Trigonal Be2Pb2AsP3 from first principles

Be2Pb2AsP3 was derived from BeSnAs2 (R3m; itself made from AlAs by substitution) by replacing Sn by Pb, then replacing 75% of the As by P in an ordered pattern. Its cell repeats the parent's along one axis only, so it is a superlattice, whose gap and energy can be far from those of a well-mixed alloy.

We optimised the atoms and lattice with plane-wave PBEsol, keeping the symmetry. For comparison we relaxed it with the machine-learned potential PET-OMAD-S and r2SCAN.

Computing times, on virtual CPUs of a shared Intel Xeon (Granite Rapids) server
Method | k-points | One run
PBEsol | 7×7×7 | 72 s on 1 CPU
r2SCAN | 7×7×7 | 45 s on 1 CPU
PET-OMAD-S | n/a | under 1 s on 1 CPU
One run is the wall time to compute the 8-atom cell from scratch, at fixed geometry with those k-points, plus any analysis of its bands, orbitals and charges, which differs between methods.

The density of states is a broadened average over interpolated bands, and can be 20% or more from the value at the Fermi level itself. The formation energy's elemental references include orthorhombic P.

Property | Method and value
Formation energy (eV/atom) | PBEsol gives 0.096, PET-OMAD-S gives 0.101, r2SCAN gives 0.010
Volume per atom (Å³) | PBEsol gives 21.30, PET-OMAD-S gives 21.19, r2SCAN gives 21.82
Bulk modulus (GPa) | PET-OMAD-S gives 64
Density of states within 0.4 eV of E_F (states/eV per atom) | PBEsol gives 0.13, r2SCAN gives 0.08

It has no band gap in PBEsol, and the states at the Fermi level are mainly P p and As p.

At 0 K, PET-OMAD-S finds no imaginary vibration in a supercell of 32 atoms. In PBEsol it is unstable against its elements.

The crystal is trigonal, R3m (No. 160, hexagonal axes), with a = 3.887 Å, c = 39.082 Å. Its sites are Be 3a (0, 0, 0.9941), 3a (0, 0, 0.4977); P 3a (0, 0, 0.3195), 3a (0, 0, 0.8224), 3a (0, 0, 0.5535); As 3a (0, 0, 0.0531); Pb 3a (0, 0, 0.2532), 3a (0, 0, 0.7565).